Relaxed structures from a DFT study of Bi on La's site in La2O3 (Ia-3)

They can include metastable forms and reference structures, such as a clean host or a free molecule. Learned potentials proposed many of the starting structures, and made any amorphous part.

A periodic cell (1 Bi, 63 La and 96 O atoms, charge +2), relaxed in r2SCAN:
160
Lattice="-11.3787 -11.3787 0 -11.3787 0 -11.3787 0 -11.3787 -11.3787" pbc="T T T"
O -12.815 -12.731 -21.849
O -15.893 -15.466 -21.308
O -18.539 -18.231 -21.172
La -14.546 -17.052 -19.912
La -13.869 -11.407 -19.908
La -17.07 -14.222 -19.586
La -11.324 -8.528 -19.579
O -15.581 -12.526 -18.675
O -18.532 -15.898 -18.642
O -12.543 -12.972 -18.599
O -9.905 -10.213 -18.632
O -18.232 -21.173 -18.539
O -15.898 -18.642 -18.533
O -12.976 -9.927 -18.318
O -21.174 -18.539 -18.231
O -15.485 -15.599 -18.235
La -14.222 -19.585 -17.071
La -17.064 -17.065 -17.066
La -19.911 -14.545 -17.052
La -14.224 -13.901 -17.072
La -11.372 -11.38 -17.064
La -8.525 -8.86 -17.046
O -15.466 -21.308 -15.893
O -18.642 -18.532 -15.899
O -12.971 -15.613 -15.909
O -9.808 -12.839 -15.919
O -15.482 -9.919 -15.911
O -12.525 -18.676 -15.581
O -18.234 -15.486 -15.6
O -15.909 -12.972 -15.614
O -10.23 -9.802 -15.609
O -12.543 -7.28 -15.614
O -15.599 -18.235 -15.486
O -21.308 -15.893 -15.466
O -9.92 -15.912 -15.482
O -12.844 -12.538 -15.508
O -7.143 -10.214 -15.477
La -11.381 -14.224 -14.554
La -17.052 -19.911 -14.546
La -19.586 -17.071 -14.223
La -13.901 -17.072 -14.224
La -14.554 -11.381 -14.224
La -8.867 -11.377 -14.221
La -3.178 -11.433 -14.229
La -13.898 -5.71 -14.232
La -11.407 -19.911 -13.869
La -17.072 -14.224 -13.902
La -5.71 -14.231 -13.898
La -11.379 -8.535 -13.89
O -9.927 -18.32 -12.976
O -15.613 -15.909 -12.973
O -18.6 -12.544 -12.973
O -7.149 -12.526 -12.955
O -12.846 -10.218 -12.965
O -9.917 -6.837 -12.948
O -12.544 -4.127 -12.853
O -12.73 -21.849 -12.813
O -12.538 -15.509 -12.844
O -10.219 -12.965 -12.845
O -15.92 -9.808 -12.839
O -4.437 -9.78 -12.83
O -6.844 -7.275 -12.837
O -21.849 -12.815 -12.73
O -12.971 -18.6 -12.544
O -18.675 -15.582 -12.526
O -7.282 -15.613 -12.543
O -4.126 -12.852 -12.544
O -15.509 -12.844 -12.538
O -9.792 -9.911 -12.538
O -12.955 -7.148 -12.528
La -11.38 -17.064 -11.373
La -5.691 -17.066 -11.377
La -14.224 -14.553 -11.381
La -19.908 -13.87 -11.407
La -8.536 -13.889 -11.379
La -17.065 -11.373 -11.381
La -11.379 -11.377 -11.379
La -5.694 -11.384 -11.377
La -14.222 -8.867 -11.378
La -8.532 -8.203 -11.377
La -11.378 -5.694 -11.384
La -5.688 -5.69 -11.379
La -14.228 -3.178 -11.434
La -8.528 -19.579 -11.324
La -2.848 -8.888 -11.349
O -9.802 -15.608 -10.23
O -12.966 -12.844 -10.219
O -18.631 -9.904 -10.213
O -7.248 -9.913 -10.218
O -4.08 -7.176 -10.231
O -15.477 -7.142 -10.215
O -9.786 -4.158 -10.215
O -0.907 -9.943 -10.026
O -10.213 -18.631 -9.904
O -15.912 -15.482 -9.921
O -18.318 -12.977 -9.928
O -6.837 -12.948 -9.917
O -12.538 -9.791 -9.912
O -10.217 -7.248 -9.914
O -10.026 -0.909 -9.943
O -12.839 -15.918 -9.809
O -9.912 -12.537 -9.792
O -15.609 -10.23 -9.803
O -4.157 -10.215 -9.785
O -7.142 -6.847 -9.785
O -12.83 -4.437 -9.781
La -11.377 -14.22 -8.868
La -17.046 -8.525 -8.86
La -5.683 -8.533 -8.855
La -11.349 -2.848 -8.888
La -8.861 -17.045 -8.524
La -13.89 -11.378 -8.536
La -8.203 -11.376 -8.532
La -19.579 -11.325 -8.529
La -8.855 -5.684 -8.534
La -3.171 -5.686 -8.534
La -11.376 -8.531 -8.204
La -5.705 -2.846 -8.212
O -15.614 -12.543 -7.281
O -1.448 -6.863 -7.29
O -12.836 -6.843 -7.275
O -7.157 -4.522 -7.271
O -9.913 -10.218 -7.249
O -4.523 -7.27 -7.157
O -10.231 -4.081 -7.176
O -10.215 -15.475 -7.142
O -12.528 -12.954 -7.149
O -6.848 -9.784 -7.143
O -4.114 -4.224 -6.859
O -7.29 -1.449 -6.864
O -7.274 -12.836 -6.844
O -12.948 -9.917 -6.838
O -9.784 -7.143 -6.848
La -14.232 -13.896 -5.71
La -11.383 -11.377 -5.694
La -5.688 -11.377 -5.689
La -8.533 -8.855 -5.684
La -2.846 -8.211 -5.705
La -11.378 -5.688 -5.689
La -5.692 -5.691 -5.691
La 0 -5.689 -5.688
La -8.534 -3.171 -5.687
La -5.689 0.001 -5.69
O -7.271 -7.157 -4.522
O -1.583 -4.218 -4.525
O -9.78 -12.83 -4.438
O -10.214 -9.786 -4.158
O -6.859 -4.114 -4.225
O -4.526 -1.583 -4.219
O -12.852 -12.543 -4.126
O -7.176 -10.231 -4.082
O -4.225 -6.859 -4.115
La -11.433 -14.228 -3.178
La -5.687 -8.534 -3.17
La -8.888 -11.349 -2.848
La -8.212 -5.705 -2.847
O -4.219 -4.525 -1.584
O -6.864 -7.289 -1.448
O -9.942 -10.027 -0.908
Bi 0.001 0 0.001

A periodic cell (64 La and 96 O atoms), relaxed in r2SCAN:
160
Lattice="-11.3787 -11.3787 0 -11.3787 0 -11.3787 0 -11.3787 -11.3787" pbc="T T T"
O -12.963 -12.842 -21.597
O -15.908 -15.485 -21.293
O -18.532 -18.228 -21.174
La -14.554 -17.071 -19.912
La -13.894 -11.378 -19.912
La -17.066 -14.225 -19.582
La -11.379 -8.535 -19.583
O -18.53 -15.91 -18.654
O -15.604 -12.539 -18.651
O -9.916 -10.221 -18.654
O -18.228 -21.173 -18.531
O -15.91 -18.654 -18.53
O -12.537 -12.964 -18.531
O -21.173 -18.532 -18.228
O -15.481 -15.606 -18.226
O -12.963 -9.915 -18.226
La -14.224 -19.582 -17.066
La -17.068 -17.068 -17.068
La -19.911 -14.554 -17.071
La -14.222 -13.893 -17.067
La -11.378 -11.379 -17.068
La -8.535 -8.864 -17.069
O -15.485 -21.293 -15.908
O -18.654 -18.53 -15.91
O -12.963 -15.604 -15.908
O -9.794 -12.843 -15.91
O -15.485 -9.915 -15.908
O -12.539 -18.651 -15.603
O -18.226 -15.481 -15.606
O -15.908 -12.963 -15.604
O -10.22 -9.794 -15.607
O -12.54 -7.271 -15.605
O -15.606 -18.226 -15.481
O -21.293 -15.908 -15.485
O -9.915 -15.909 -15.484
O -12.841 -12.536 -15.482
O -7.154 -10.219 -15.485
La -17.07 -19.911 -14.554
La -11.378 -14.222 -14.553
La -19.582 -17.066 -14.224
La -13.893 -17.066 -14.222
La -14.554 -11.377 -14.223
La -8.865 -11.378 -14.225
La -3.175 -11.377 -14.222
La -13.893 -5.687 -14.222
La -11.38 -19.912 -13.893
La -17.067 -14.222 -13.893
La -5.687 -14.222 -13.893
La -11.382 -8.535 -13.897
O -12.843 -21.597 -12.963
O -9.915 -18.226 -12.964
O -15.605 -15.908 -12.963
O -18.53 -12.536 -12.964
O -7.152 -12.536 -12.965
O -12.843 -10.219 -12.962
O -9.916 -6.849 -12.965
O -12.537 -15.482 -12.84
O -21.597 -12.963 -12.842
O -10.219 -12.963 -12.842
O -15.91 -9.794 -12.842
O -4.532 -9.793 -12.842
O -6.849 -7.272 -12.842
O -12.536 -4.103 -12.841
O -12.964 -18.531 -12.536
O -18.651 -15.603 -12.538
O -7.272 -15.603 -12.538
O -15.482 -12.842 -12.536
O -4.103 -12.841 -12.536
O -9.795 -9.915 -12.54
O -12.964 -7.152 -12.537
La -8.535 -19.582 -11.381
La -11.379 -17.068 -11.379
La -14.223 -14.555 -11.377
La -19.911 -13.893 -11.379
La -8.532 -13.893 -11.38
La -17.068 -11.379 -11.379
La -11.379 -11.379 -11.378
La -5.69 -11.378 -11.379
La -14.225 -8.865 -11.379
La -2.846 -8.864 -11.378
La -8.536 -8.204 -11.38
La -11.379 -5.69 -11.379
La -5.69 -5.689 -11.379
La -14.222 -3.175 -11.377
O -9.793 -15.605 -10.221
O -12.963 -12.843 -10.219
O -18.654 -9.916 -10.221
O -7.276 -9.916 -10.221
O -15.485 -7.154 -10.219
O -4.107 -7.154 -10.219
O -9.793 -4.227 -10.221
O -10.221 -18.654 -9.916
O -15.909 -15.486 -9.914
O -18.225 -12.964 -9.915
O -6.847 -12.964 -9.915
O -12.539 -9.794 -9.915
O -1.16 -9.794 -9.915
O -10.221 -7.276 -9.916
O -12.842 -15.911 -9.793
O -9.915 -12.539 -9.794
O -15.606 -10.221 -9.793
O -4.228 -10.221 -9.793
O -7.154 -6.849 -9.795
O -12.842 -4.532 -9.794
O -9.915 -1.16 -9.794
La -11.378 -14.225 -8.864
La -17.07 -8.535 -8.864
La -5.692 -8.535 -8.864
La -11.378 -2.846 -8.864
La -8.864 -17.069 -8.536
La -19.582 -11.38 -8.535
La -13.893 -11.379 -8.533
La -8.203 -11.379 -8.535
La -8.864 -5.691 -8.535
La -3.175 -5.692 -8.533
La -11.379 -8.535 -8.204
La -5.687 -2.846 -8.203
O -15.603 -12.539 -7.272
O -9.916 -10.221 -7.275
O -12.842 -6.849 -7.273
O -1.463 -6.849 -7.273
O -7.151 -4.532 -7.276
O -10.219 -15.485 -7.154
O -12.537 -12.964 -7.152
O -6.849 -9.794 -7.153
O -4.532 -7.276 -7.152
O -10.218 -4.106 -7.154
O -7.272 -12.842 -6.849
O -12.964 -9.915 -6.847
O -9.795 -7.153 -6.849
O -4.102 -4.227 -6.847
O -7.273 -1.464 -6.849
La -14.222 -13.893 -5.687
La -11.379 -11.379 -5.689
La -5.689 -11.379 -5.689
La -8.535 -8.864 -5.69
La -2.846 -8.204 -5.688
La -11.379 -5.689 -5.689
La -5.689 -5.689 -5.689
La 0 -5.689 -5.69
La -8.532 -3.176 -5.69
La -5.689 0 -5.689
O -9.793 -12.842 -4.532
O -7.276 -7.151 -4.532
O -1.583 -4.225 -4.529
O -10.221 -9.793 -4.227
O -6.846 -4.103 -4.227
O -4.529 -1.584 -4.225
O -12.841 -12.536 -4.103
O -7.154 -10.219 -4.106
O -4.227 -6.848 -4.103
La -11.376 -14.222 -3.175
La -5.692 -8.533 -3.175
La -8.865 -11.378 -2.846
La -8.203 -5.687 -2.846
O -4.225 -4.53 -1.584
O -6.849 -7.272 -1.464
O -9.795 -9.915 -1.16
La -5.689 -5.689 0
La 0 0 0

A periodic cell (1 Bi, 63 La and 96 O atoms), relaxed in r2SCAN:
160
Lattice="-11.3787 -11.3787 0 -11.3787 0 -11.3787 0 -11.3787 -11.3787" pbc="T T T"
O -12.956 -12.837 -21.629
O -15.905 -15.48 -21.298
O -18.529 -18.223 -21.168
La -14.549 -17.063 -19.912
La -13.873 -11.379 -19.925
La -17.063 -14.22 -19.585
La -11.365 -8.537 -19.584
O -15.595 -12.532 -18.658
O -18.526 -15.903 -18.649
O -9.908 -10.214 -18.642
O -18.225 -21.165 -18.53
O -15.904 -18.647 -18.528
O -12.531 -12.962 -18.544
O -21.168 -18.528 -18.224
O -15.479 -15.6 -18.228
O -12.959 -9.916 -18.235
La -17.069 -22.754 -17.069
La -14.221 -19.582 -17.063
La -17.064 -17.064 -17.065
La -19.911 -14.549 -17.065
La -14.22 -13.887 -17.071
La -11.374 -11.377 -17.07
La -8.53 -8.858 -17.062
O -15.482 -21.295 -15.906
O -18.649 -18.525 -15.905
O -12.964 -15.603 -15.909
O -9.793 -12.84 -15.909
O -15.486 -9.914 -15.909
O -12.532 -18.656 -15.597
O -18.227 -15.478 -15.602
O -15.909 -12.963 -15.606
O -10.219 -9.793 -15.604
O -12.539 -7.276 -15.608
O -15.601 -18.226 -15.48
O -21.297 -15.904 -15.481
O -9.916 -15.907 -15.486
O -12.84 -12.534 -15.486
O -7.15 -10.216 -15.481
La -17.064 -19.91 -14.55
La -11.378 -14.221 -14.555
La -19.583 -17.062 -14.222
La -13.888 -17.069 -14.221
La -14.555 -11.377 -14.224
La -8.864 -11.376 -14.223
La -3.175 -11.39 -14.221
La -13.897 -5.693 -14.228
La -11.382 -19.925 -13.874
La -17.069 -14.219 -13.891
La -5.695 -14.226 -13.898
La -11.38 -8.534 -13.895
O -12.843 -21.619 -12.966
O -9.917 -18.233 -12.958
O -15.604 -15.907 -12.965
O -18.542 -12.532 -12.963
O -7.153 -12.536 -12.964
O -12.843 -10.219 -12.964
O -9.916 -6.847 -12.964
O -12.535 -15.483 -12.841
O -21.629 -12.958 -12.836
O -10.22 -12.962 -12.843
O -15.908 -9.792 -12.842
O -4.525 -9.796 -12.84
O -6.849 -7.269 -12.841
O -12.541 -4.115 -12.849
O -12.962 -18.54 -12.532
O -18.657 -15.593 -12.533
O -7.277 -15.605 -12.54
O -15.486 -12.839 -12.536
O -4.115 -12.848 -12.542
O -9.794 -9.913 -12.537
O -12.962 -7.152 -12.538
La -8.538 -19.583 -11.366
La -17.067 -17.066 -11.379
La -11.378 -17.068 -11.376
La -5.691 -17.066 -11.379
La -14.222 -14.553 -11.379
La -19.923 -13.873 -11.383
La -8.535 -13.891 -11.38
La -17.07 -11.373 -11.379
La -11.379 -11.377 -11.379
La -5.687 -11.38 -11.379
La -14.222 -8.862 -11.377
La -2.831 -8.883 -11.377
La -8.534 -8.2 -11.38
La -11.379 -5.686 -11.382
La -14.22 -3.173 -11.394
Bi -11.376 -0.005 -11.377
O -9.794 -15.602 -10.22
O -12.963 -12.841 -10.222
O -18.642 -9.907 -10.214
O -7.271 -9.914 -10.222
O -4.1 -7.159 -10.226
O -15.48 -7.148 -10.219
O -9.794 -4.21 -10.224
O -10.215 -18.64 -9.909
O -15.908 -15.483 -9.917
O -18.238 -12.959 -9.918
O -6.849 -12.962 -9.916
O -12.536 -9.793 -9.915
O -1.123 -9.802 -9.922
O -10.222 -7.27 -9.917
O -12.841 -15.906 -9.794
O -9.914 -12.534 -9.794
O -15.605 -10.217 -9.795
O -4.214 -10.224 -9.794
O -7.152 -6.846 -9.794
O -12.839 -4.52 -9.797
O -9.928 -1.115 -9.809
La -11.377 -14.221 -8.865
La -17.062 -8.527 -8.861
La -5.686 -8.535 -8.869
La -11.377 -2.832 -8.884
La -8.861 -17.061 -8.531
La -19.583 -11.363 -8.537
La -13.897 -11.379 -8.537
La -8.201 -11.377 -8.535
La -8.867 -5.685 -8.538
La -3.173 -5.692 -8.537
La -11.379 -8.533 -8.202
La -5.694 -2.844 -8.207
O -15.608 -12.538 -7.277
O -9.916 -10.22 -7.272
O -1.459 -6.851 -7.278
O -12.84 -6.847 -7.273
O -7.156 -4.528 -7.278
O -10.218 -15.479 -7.151
O -12.539 -12.962 -7.155
O -6.849 -9.79 -7.152
O -4.53 -7.275 -7.156
O -10.224 -4.097 -7.163
O -4.108 -4.228 -6.854
O -7.278 -1.458 -6.853
O -7.271 -12.839 -6.849
O -12.964 -9.915 -6.85
O -9.792 -7.15 -6.85
La -11.378 -17.066 -5.69
La -14.228 -13.896 -5.695
La -11.382 -11.378 -5.689
La -5.689 -11.376 -5.691
La -8.538 -8.866 -5.686
La -2.845 -8.205 -5.694
La -11.378 -5.687 -5.69
La -5.692 -5.691 -5.693
La -8.536 -3.172 -5.694
O -9.797 -12.839 -4.523
O -7.277 -7.154 -4.531
O -1.589 -4.227 -4.534
O -10.225 -9.795 -4.215
O -6.853 -4.107 -4.231
O -4.535 -1.588 -4.231
O -12.849 -12.54 -4.116
O -7.162 -10.223 -4.1
O -4.231 -6.852 -4.109
La -11.392 -14.219 -3.174
La -5.694 -8.535 -3.174
La -8.883 -11.374 -2.833
La -8.208 -5.692 -2.846
O -4.23 -4.533 -1.591
O -6.852 -7.275 -1.46
O -9.8 -9.924 -1.124

A periodic cell (1 Bi, 63 La and 96 O atoms, charge -2), relaxed in r2SCAN:
160
Lattice="-11.3787 -11.3787 0 -11.3787 0 -11.3787 0 -11.3787 -11.3787" pbc="T T T"
Bi -22.269 -22.27 -22.27
O -15.934 -15.511 -21.29
O -13.269 -13.05 -21.272
O -18.528 -18.226 -21.151
La -14.556 -17.071 -19.91
La -13.936 -11.375 -19.893
La -17.04 -14.217 -19.576
La -11.324 -8.565 -19.609
O -18.506 -15.897 -18.644
O -15.617 -12.527 -18.603
O -9.888 -10.226 -18.558
O -18.228 -21.151 -18.526
O -15.898 -18.645 -18.505
O -12.502 -12.957 -18.448
O -21.153 -18.526 -18.228
O -15.464 -15.595 -18.213
O -12.926 -9.9 -18.19
La -17.056 -17.055 -17.055
La -11.38 -17.046 -17.073
La -19.911 -14.553 -17.071
La -5.706 -11.383 -17.075
La -8.53 -8.851 -17.05
La -14.218 -19.577 -17.039
La -14.207 -13.877 -17.047
La -17.074 -11.377 -17.048
La -11.373 -11.366 -17.045
O -15.513 -21.29 -15.933
O -18.646 -18.504 -15.898
O -12.954 -15.585 -15.895
O -9.774 -12.842 -15.882
O -15.482 -9.911 -15.908
O -12.528 -18.603 -15.615
O -18.215 -15.463 -15.595
O -15.897 -12.952 -15.585
O -10.202 -9.778 -15.567
O -12.536 -7.279 -15.606
O -15.596 -18.213 -15.463
O -21.292 -15.933 -15.512
O -9.911 -15.909 -15.48
O -7.157 -10.214 -15.479
O -12.834 -12.531 -15.44
La -17.073 -19.909 -14.554
La -11.365 -14.214 -14.542
La -19.579 -17.039 -14.218
La -13.879 -17.048 -14.205
La -14.542 -11.364 -14.214
La -8.856 -11.372 -14.213
La -3.164 -11.359 -14.229
La -13.901 -5.688 -14.226
La -11.376 -19.893 -13.936
La -17.05 -14.206 -13.878
La -5.689 -14.226 -13.899
La -11.373 -8.525 -13.89
O -13.051 -21.272 -13.268
O -21.273 -13.269 -13.05
O -15.586 -15.895 -12.953
O -18.45 -12.5 -12.958
O -7.158 -12.547 -12.964
O -12.828 -10.212 -12.952
O -9.902 -6.849 -12.973
O -9.902 -18.189 -12.924
O -12.546 -4.115 -12.851
O -12.532 -15.439 -12.833
O -10.214 -12.952 -12.827
O -15.882 -9.773 -12.842
O -4.621 -9.813 -12.842
O -6.847 -7.262 -12.844
O -12.959 -18.449 -12.5
O -18.604 -15.615 -12.527
O -7.281 -15.605 -12.535
O -4.117 -12.85 -12.545
O -15.442 -12.833 -12.532
O -9.787 -9.909 -12.525
O -12.965 -7.156 -12.548
La -17.048 -17.073 -11.378
La -11.368 -17.044 -11.373
La -14.215 -14.541 -11.364
La -19.895 -13.936 -11.375
La -8.527 -13.889 -11.372
La -17.047 -11.372 -11.367
La -11.368 -11.367 -11.368
La -5.685 -11.388 -11.377
La -14.213 -8.853 -11.374
La -2.85 -8.865 -11.448
La -8.525 -8.197 -11.378
La -11.379 -5.684 -11.388
La -14.23 -3.163 -11.36
La -8.565 -19.608 -11.323
O -9.78 -15.567 -10.201
O -12.954 -12.826 -10.213
O -18.559 -9.886 -10.227
O -7.289 -9.916 -10.215
O -15.48 -7.154 -10.214
O -4.109 -7.152 -10.226
O -9.802 -4.265 -10.224
O -10.229 -18.558 -9.887
O -15.91 -15.48 -9.911
O -6.851 -12.972 -9.9
O -18.191 -12.924 -9.901
O -12.526 -9.786 -9.911
O -1.295 -9.7 -9.876
O -10.216 -7.288 -9.918
O -12.844 -15.881 -9.773
O -9.911 -12.524 -9.786
O -15.569 -10.201 -9.779
O -4.266 -10.225 -9.8
O -7.15 -6.844 -9.795
O -12.843 -4.62 -9.813
O -9.875 -1.296 -9.697
La -11.374 -14.212 -8.854
La -17.052 -8.528 -8.852
La -5.687 -8.539 -8.874
La -11.449 -2.848 -8.863
La -19.61 -11.323 -8.564
La -8.853 -17.049 -8.529
La -13.891 -11.371 -8.526
La -8.199 -11.377 -8.525
La -8.874 -5.686 -8.539
La -3.169 -5.697 -8.534
La -11.38 -8.524 -8.199
La -5.701 -2.831 -8.204
O -15.607 -12.534 -7.28
O -9.919 -10.215 -7.29
O -12.845 -6.845 -7.263
O -1.461 -6.845 -7.282
O -7.16 -4.53 -7.277
O -10.215 -15.478 -7.156
O -12.549 -12.963 -7.157
O -6.846 -9.794 -7.15
O -4.532 -7.277 -7.159
O -10.227 -4.108 -7.152
O -12.975 -9.9 -6.851
O -7.264 -12.843 -6.846
O -9.797 -7.149 -6.845
O -4.112 -4.233 -6.85
O -7.283 -1.46 -6.845
La -11.385 -17.074 -5.705
La -14.227 -13.899 -5.688
La -11.39 -11.376 -5.685
La -8.541 -8.873 -5.687
La -2.834 -8.204 -5.699
La -5.692 -5.691 -5.69
La -8.535 -3.167 -5.698
O -9.815 -12.841 -4.621
O -1.605 -4.249 -4.55
O -7.28 -7.16 -4.53
O -10.226 -9.8 -4.266
O -6.851 -4.11 -4.233
O -4.552 -1.603 -4.25
O -12.852 -12.544 -4.115
O -7.155 -10.227 -4.11
O -4.236 -6.852 -4.108
La -11.361 -14.228 -3.163
La -5.702 -8.537 -3.167
La -8.866 -11.448 -2.849
La -8.205 -5.7 -2.832
O -4.251 -4.55 -1.603
O -6.846 -7.282 -1.459
O -9.697 -9.873 -1.296
La -5.698 -5.703 -0.004

A periodic cell (1 Bi, 63 La and 96 O atoms, charge -1, atomic moments summing to 0.7 μB), relaxed in r2SCAN:
160
Lattice="-11.3787 -11.3787 0 -11.3787 0 -11.3787 0 -11.3787 -11.3787" pbc="T T T"
Bi -22.533 -22.534 -22.534
O -13.07 -12.917 -21.427
O -15.911 -15.487 -21.295
O -18.537 -18.231 -21.169
La -14.555 -17.068 -19.916
La -13.914 -11.387 -19.906
La -17.059 -14.224 -19.581
La -11.358 -8.559 -19.603
O -18.527 -15.909 -18.654
O -15.614 -12.543 -18.632
O -9.908 -10.229 -18.621
O -18.232 -21.169 -18.536
O -15.909 -18.655 -18.526
O -12.528 -12.968 -18.482
O -21.17 -18.536 -18.231
O -15.479 -15.607 -18.222
O -12.944 -9.908 -18.213
La -14.224 -19.582 -17.059
La -17.067 -17.067 -17.067
La -11.381 -17.06 -17.073
La -19.916 -14.554 -17.068
La -14.221 -13.891 -17.058
La -17.072 -11.38 -17.059
La -11.379 -11.378 -17.062
La -8.538 -8.867 -17.066
O -15.487 -21.295 -15.91
O -18.655 -18.526 -15.909
O -12.958 -15.595 -15.905
O -9.786 -12.843 -15.899
O -15.481 -9.913 -15.91
O -12.543 -18.633 -15.614
O -18.222 -15.478 -15.607
O -15.905 -12.958 -15.595
O -10.215 -9.789 -15.591
O -12.536 -7.272 -15.603
O -15.607 -18.222 -15.479
O -21.295 -15.91 -15.485
O -9.913 -15.911 -15.482
O -12.84 -12.534 -15.463
O -7.154 -10.218 -15.487
La -17.068 -19.915 -14.555
La -11.373 -14.219 -14.55
La -19.582 -17.058 -14.224
La -13.891 -17.058 -14.22
La -14.55 -11.373 -14.219
La -8.861 -11.377 -14.222
La -3.144 -11.366 -14.204
La -13.892 -5.681 -14.216
La -11.386 -19.905 -13.914
La -17.058 -14.22 -13.891
La -5.681 -14.217 -13.892
La -11.377 -8.53 -13.892
O -12.917 -21.426 -13.07
O -15.595 -15.905 -12.958
O -18.482 -12.527 -12.968
O -7.156 -12.539 -12.964
O -12.837 -10.216 -12.958
O -9.911 -6.85 -12.969
O -9.908 -18.213 -12.944
O -21.428 -13.07 -12.917
O -12.534 -15.462 -12.84
O -10.216 -12.958 -12.837
O -15.898 -9.786 -12.843
O -4.568 -9.803 -12.844
O -6.847 -7.273 -12.845
O -12.535 -4.106 -12.839
O -12.968 -18.482 -12.528
O -18.632 -15.614 -12.543
O -7.273 -15.603 -12.537
O -15.463 -12.84 -12.534
O -4.107 -12.839 -12.535
O -9.791 -9.915 -12.535
O -12.964 -7.157 -12.539
La -8.559 -19.602 -11.358
La -17.059 -17.072 -11.38
La -11.377 -17.061 -11.379
La -14.218 -14.55 -11.373
La -19.905 -13.914 -11.387
La -8.53 -13.892 -11.377
La -17.063 -11.379 -11.377
La -11.374 -11.374 -11.373
La -5.686 -11.38 -11.377
La -14.222 -8.861 -11.376
La -2.849 -8.866 -11.413
La -8.533 -8.201 -11.38
La -11.377 -5.687 -11.38
La -14.205 -3.145 -11.365
O -9.789 -15.591 -10.215
O -12.959 -12.836 -10.215
O -18.621 -9.907 -10.23
O -7.284 -9.915 -10.221
O -15.487 -7.154 -10.219
O -4.111 -7.149 -10.219
O -9.795 -4.255 -10.222
O -10.23 -18.621 -9.908
O -15.91 -15.482 -9.913
O -6.85 -12.969 -9.91
O -18.213 -12.944 -9.908
O -12.535 -9.792 -9.914
O -1.245 -9.766 -9.907
O -10.221 -7.285 -9.915
O -12.843 -15.898 -9.786
O -9.914 -12.535 -9.791
O -15.592 -10.216 -9.788
O -4.254 -10.222 -9.795
O -7.154 -6.847 -9.798
O -12.845 -4.569 -9.803
O -9.905 -1.247 -9.765
La -11.377 -14.222 -8.86
La -17.067 -8.537 -8.866
La -5.689 -8.536 -8.868
La -11.412 -2.849 -8.866
La -19.603 -11.358 -8.559
La -8.867 -17.067 -8.537
La -13.893 -11.377 -8.529
La -8.201 -11.379 -8.533
La -8.868 -5.69 -8.536
La -3.172 -5.696 -8.534
La -11.379 -8.534 -8.201
La -5.694 -2.837 -8.205
O -15.604 -12.537 -7.272
O -9.916 -10.221 -7.284
O -1.455 -6.854 -7.28
O -12.845 -6.848 -7.274
O -7.152 -4.529 -7.276
O -10.219 -15.486 -7.153
O -12.54 -12.964 -7.156
O -6.847 -9.798 -7.154
O -4.527 -7.277 -7.151
O -10.219 -4.112 -7.149
O -7.281 -1.456 -6.855
O -7.274 -12.845 -6.848
O -12.969 -9.91 -6.849
O -9.798 -7.154 -6.847
O -4.102 -4.228 -6.847
La -14.217 -13.892 -5.681
La -11.381 -11.377 -5.686
La -8.536 -8.868 -5.689
La -2.836 -8.205 -5.692
La -5.689 -5.69 -5.69
La -0.003 -5.689 -5.689
La -8.534 -3.172 -5.696
La -5.69 -0.003 -5.689
O -9.803 -12.844 -4.568
O -7.276 -7.152 -4.529
O -1.589 -4.23 -4.53
O -10.222 -9.795 -4.255
O -6.846 -4.103 -4.228
O -4.531 -1.589 -4.23
O -12.839 -12.535 -4.106
O -7.149 -10.219 -4.112
O -4.228 -6.847 -4.103
La -5.695 -8.534 -3.172
La -11.367 -14.204 -3.145
La -8.866 -11.412 -2.849
La -8.205 -5.693 -2.838
O -4.231 -4.53 -1.589
O -6.855 -7.281 -1.456
O -9.765 -9.906 -1.246
La -5.69 -5.69 -0.003
